Relaxed structures: B2NAs

In B2NAs at 2 GPa, every B atom was replaced by Al or Ga. Each began in the structure of B2NAs, and the atoms and the lattice relaxed at 2 GPa within its symmetry.

Al2NAs (P3m1), at 2 GPa, relaxed in rev-vdW-DF2 (VASP):
{"group": "P3m1", "cell": {"a": 3.015, "c": 22.107}, "sites": [["Al", "1b", "1/3", "2/3", 0.095], ["Al", "1b", "1/3", "2/3", 0.3191], ["Al", "1b", "1/3", "2/3", 0.6685], ["Al", "1c", "2/3", "1/3", 0.2011], ["Al", "1c", "2/3", "1/3", 0.5521], ["Al", "1c", "2/3", "1/3", 0.8803], ["As", "1a", 0, 0, 0.4157], ["As", "1a", 0, 0, 0.7733], ["As", "1c", "2/3", "1/3", 0.0134], ["N", "1a", 0, 0, 0.1601], ["N", "1c", "2/3", "1/3", 0.2819], ["N", "1c", "2/3", "1/3", 0.6395]]}

Ga2NAs (P3m1), at 2 GPa, relaxed in rev-vdW-DF2 (VASP):
{"group": "P3m1", "cell": {"a": 3.271, "c": 20.303}, "sites": [["As", "1a", 0, 0, 0.4561], ["As", "1a", 0, 0, 0.763], ["As", "1c", "2/3", "1/3", 0.9677], ["Ga", "1b", "1/3", "2/3", 0.0851], ["Ga", "1b", "1/3", "2/3", 0.3435], ["Ga", "1b", "1/3", "2/3", 0.6611], ["Ga", "1c", "2/3", "1/3", 0.2151], ["Ga", "1c", "2/3", "1/3", 0.5313], ["Ga", "1c", "2/3", "1/3", 0.8464], ["N", "1a", 0, 0, 0.1894], ["N", "1c", "2/3", "1/3", 0.316], ["N", "1c", "2/3", "1/3", 0.6252]]}
